Relaxed structures: TaNb3VN5

In TaNb3VN5, every V atom was replaced by Ti or Ru. Each began in the structure of TaNb3VN5, and the atoms and the lattice relaxed within its symmetry.

TaNb3VN5 (P3m1), relaxed in r2SCAN (our DFT code):
{"group": "P3m1", "cell": {"a": 2.915, "c": 14.151}, "sites": [["N", "1c", "2/3", "1/3", 0.204], ["N", "1c", "2/3", "1/3", 0.4087], ["N", "1c", "2/3", "1/3", 0.5925], ["N", "1c", "2/3", "1/3", 0.7951], ["N", "1c", "2/3", "1/3", 0.9999], ["Nb", "1a", 0, 0, 0.1021], ["Nb", "1a", 0, 0, 0.3065], ["Nb", "1a", 0, 0, 0.8979], ["Ta", "1a", 0, 0, 0.6934], ["V", "1a", 0, 0, 0.4999]]}

TaNb3VN5 (P3m1), relaxed in TM (VASP):
{"group": "P3m1", "cell": {"a": 2.912, "c": 14.172}, "sites": [["N", "1c", "2/3", "1/3", 0], ["N", "1c", "2/3", "1/3", 0.2039], ["N", "1c", "2/3", "1/3", 0.4081], ["N", "1c", "2/3", "1/3", 0.5925], ["N", "1c", "2/3", "1/3", 0.7956], ["Nb", "1a", 0, 0, 0.1021], ["Nb", "1a", 0, 0, 0.3062], ["Nb", "1a", 0, 0, 0.8982], ["Ta", "1a", 0, 0, 0.6937], ["V", "1a", 0, 0, 0.4997]]}

TaNb3TiN5 (P3m1), relaxed in r2SCAN (our DFT code):
{"group": "P3m1", "cell": {"a": 2.94, "c": 14.19}, "sites": [["N", "1c", "2/3", "1/3", 0.0001], ["N", "1c", "2/3", "1/3", 0.2024], ["N", "1c", "2/3", "1/3", 0.4037], ["N", "1c", "2/3", "1/3", 0.5972], ["N", "1c", "2/3", "1/3", 0.7968], ["Nb", "1a", 0, 0, 0.1016], ["Nb", "1a", 0, 0, 0.3046], ["Nb", "1a", 0, 0, 0.8986], ["Ta", "1a", 0, 0, 0.6954], ["Ti", "1a", 0, 0, 0.4997]]}

TaNb3TiN5 (P3m1), relaxed in TM (VASP):
{"group": "P3m1", "cell": {"a": 2.935, "c": 14.21}, "sites": [["N", "1c", "2/3", "1/3", 0.0002], ["N", "1c", "2/3", "1/3", 0.2022], ["N", "1c", "2/3", "1/3", 0.4031], ["N", "1c", "2/3", "1/3", 0.5973], ["N", "1c", "2/3", "1/3", 0.7973], ["Nb", "1a", 0, 0, 0.1016], ["Nb", "1a", 0, 0, 0.3043], ["Nb", "1a", 0, 0, 0.8988], ["Ta", "1a", 0, 0, 0.6957], ["Ti", "1a", 0, 0, 0.4996]]}

TaNb3RuN5 (P3m1), unstable to distortion according to a learned potential, relaxed in r2SCAN (our DFT code):
{"group": "P3m1", "cell": {"a": 2.951, "c": 14.296}, "sites": [["N", "1c", "2/3", "1/3", 0.1998], ["N", "1c", "2/3", "1/3", 0.3911], ["N", "1c", "2/3", "1/3", 0.611], ["N", "1c", "2/3", "1/3", 0.7992], ["N", "1c", "2/3", "1/3", 0.9998], ["Nb", "1a", 0, 0, 0.1009], ["Nb", "1a", 0, 0, 0.3037], ["Nb", "1a", 0, 0, 0.8995], ["Ru", "1a", 0, 0, 0.4986], ["Ta", "1a", 0, 0, 0.6964]]}

TaNb3RuN5 (P3m1), unstable to distortion according to a learned potential, relaxed in TM (VASP):
{"group": "P3m1", "cell": {"a": 2.944, "c": 14.32}, "sites": [["N", "1c", "2/3", "1/3", 0.1997], ["N", "1c", "2/3", "1/3", 0.3911], ["N", "1c", "2/3", "1/3", 0.6104], ["N", "1c", "2/3", "1/3", 0.7996], ["N", "1c", "2/3", "1/3", 0], ["Nb", "1a", 0, 0, 0.1009], ["Nb", "1a", 0, 0, 0.3032], ["Nb", "1a", 0, 0, 0.8996], ["Ru", "1a", 0, 0, 0.4986], ["Ta", "1a", 0, 0, 0.6968]]}
